Relaxed structures: ZrTi2VSi4

In ZrTi2VSi4, every Zr atom was replaced by Hf or Ta. Each began in the structure of ZrTi2VSi4, and the atoms and the lattice relaxed within its symmetry.

ZrTi2VSi4 (Pmmm), unstable to distortion according to a learned potential, relaxed in PBE (VASP):
{"group": "Pmmm", "cell": {"a": 3.623, "b": 4.377, "c": 7.609}, "sites": [["Si", "2q", 0, 0, 0.2379], ["Si", "2t", 0.5, 0.5, 0.2348], ["Ti", "1d", 0.5, 0, 0.5], ["Ti", "1e", 0, 0.5, 0], ["V", "1b", 0.5, 0, 0], ["Zr", "1g", 0, 0.5, 0.5]]}

TaTi2VSi4 (Pmmm), held on the lattice of ZrTi2VSi4, relaxed in PBE (VASP):
{"group": "Pmmm", "cell": {"a": 3.623, "b": 4.377, "c": 7.609}, "sites": [["Si", "2q", 0, 0, 0.2436], ["Si", "2t", 0.5, 0.5, 0.2422], ["Ta", "1g", 0, 0.5, 0.5], ["Ti", "1d", 0.5, 0, 0.5], ["Ti", "1e", 0, 0.5, 0], ["V", "1b", 0.5, 0, 0]]}
